V4ZrC4 (I4/m)

This crystal was derived from Hf4ZrC4 (I4/m) by replacing Hf by V.

How was it computed?
The geometry is from r2SCAN (VASP, 520 eV cutoff) under symmetry constraints. Values from PBEsol (VASP), the machine-learned potential PET-MAD-S 1.6 and N12 (VASP) follow a separate relaxation.

Computing times, on virtual CPUs of a shared Intel Xeon server
Method | k-points | One run
r2SCAN (VASP) | 8×8×8 | not given
PBEsol (VASP) | 8×8×8 | not given
N12 (VASP) | 8×8×8 | not given
PET-MAD-S 1.6 | n/a | under 1 s on 1 CPU
PBEsol+DMFT (w2dynamics) | 10×10×10 | 9.9 min on 8 CPUs
One run is the wall time to compute the 9-atom cell from scratch, at fixed geometry with those k-points, plus any analysis of its bands, orbitals and charges, which differs between methods. DMFT's k-points and times are for primitive cells, which can have fewer atoms, and one run covers its bands and all the iterations of its loop.

The formation energy's elemental references include diamond-cubic C. N12 is a nonseparable gradient functional of the Minnesota family, fitted to molecules and solids. The density of states is a broadened average over interpolated bands, and can be 20% or more from the value at the Fermi level itself.

Where are the atoms?
The crystal is tetragonal (I4/m). Its primitive cell in extended XYZ format, in Å:
9
Lattice="-3.4323 3.4323 2.0519 3.4323 -3.4323 2.0519 3.4323 3.4323 -2.0519" pbc="T T T"
C 4.727 0.727 0
C -1.295 2.705 2.052
C 0.727 2.137 0
C 2.705 1.295 2.052
Zr 0 0 0
V 2.621 1.175 0
V 0.811 2.258 2.052
V 1.175 4.244 0
V 2.258 -0.811 2.052

What does the calculation predict?
Property | Method and value
Formation energy (eV/atom) | r2SCAN gives −0.686, PBEsol gives −0.620, PET-MAD-S 1.6 gives −0.688, N12 gives −0.576
Volume per atom (Å³) | r2SCAN gives 10.74, PBEsol gives 10.50, PET-MAD-S 1.6 gives 10.69, N12 gives 10.29
Bulk modulus (GPa) | PET-MAD-S 1.6 gives 203
Density of states at E_F (states/eV per atom) | r2SCAN gives 0.54, PBEsol gives 0.56, N12 gives 0.56

It has no band gap in r2SCAN, and the states at the Fermi level are mainly V d. Dynamical mean-field theory (PBEsol+DMFT in w2dynamics; U = 4.9 eV and J = 0.64 eV on V d) describes the paramagnet at 600 K. Such results depend on U and J. The paramagnet is a Fermi liquid. It has a mass enhancement of 1.2 and no large unscreened d moment.

What is known of its stability?
At 0 K, PET-MAD-S 1.6 finds no imaginary vibration in a supercell of 72 atoms.